Trigonal Co2Pd2Ni3 from first principles

The starting structure is that of Co (Fm-3m), with 3/7 of the Co replaced by Ni and 2/7 of the Co replaced by Pd in one ordered arrangement.

Method
VASP relaxed the cell in PBEsol, with PBE PAW potentials (Co, Ni, Pd), a 500 eV cutoff, Gaussian smearing of 0.1 eV. That geometry also served for r2SCAN (VASP). A copy was also relaxed with the machine-learned potential SevenNet-l3i5.

Computing times, on virtual CPUs of a shared AMD EPYC server
Method | k-points | One run
PBEsol (VASP) | 15×15×15 | not given
r2SCAN (VASP) | 15×15×15 | not given
SevenNet-l3i5 | n/a | under 1 s on 1 CPU
PBEsol+DMFT (w2dynamics) | 16×16×16 | 27 min on 16 CPUs
One run is the wall time to compute the 7-atom cell from scratch, at fixed geometry with those k-points, plus any analysis of its bands, orbitals and charges, which differs between methods. DMFT's k-points and times are for primitive cells, which can have fewer atoms, and one run covers its bands and all the iterations of its loop.

The density of states is a broadened average over interpolated bands, and can be 20% or more from the value at the Fermi level itself. The spins were started parallel, and another order may lie lower.

Structure
data_Co2Pd2Ni3
_symmetry_space_group_name_H-M 'R3m'
_symmetry_Int_Tables_number 160
_cell_length_a 2.566
_cell_length_b 2.566
_cell_length_c 43.374
_cell_angle_alpha 90
_cell_angle_beta 90
_cell_angle_gamma 120
loop_
_atom_site_label
_atom_site_fract_x
_atom_site_fract_y
_atom_site_fract_z
Co1 0 0 0.1482
Co2 0 0 0.5717
Ni1 0 0 0.9944
Ni2 0 0 0.8597
Ni3 0 0 0.2829
Pd1 0 0 0.7106
Pd2 0 0 0.4324

Properties
Property | Method and value
Formation energy (eV/atom) | PBEsol gives 0.088, SevenNet-l3i5 gives 0.096
Spin moment per atom (μB) | PBEsol gives 0.84, r2SCAN gives 0.93
Volume per atom (Å³) | PBEsol gives 11.78, SevenNet-l3i5 gives 12.36
Bulk modulus (GPa) | SevenNet-l3i5 gives 195
Density of states at E_F (states/eV per atom) | PBEsol gives 1.30, r2SCAN gives 1.08

It has no band gap in PBEsol, and the states at the Fermi level are mainly Ni d and Co d. Dynamical mean-field theory (PBEsol+DMFT in w2dynamics; U = 7.3 eV and J = 0.88 eV on Co d; U = 8.5 eV and J = 0.93 eV on Ni d; U = 5.1 eV and J = 0.7 eV on Pd d) describes the paramagnet at 600 K. Such results depend on U and J. The paramagnet is a metal whose quasiparticles are damped, so its mass enhancement is rough. It has a mass enhancement of 3.2 and unscreened d moments of up to 1.5 μB.

Stability
At 0 K, SevenNet-l3i5 finds no imaginary vibration at the zone centre. In PBEsol it is unstable against its elements.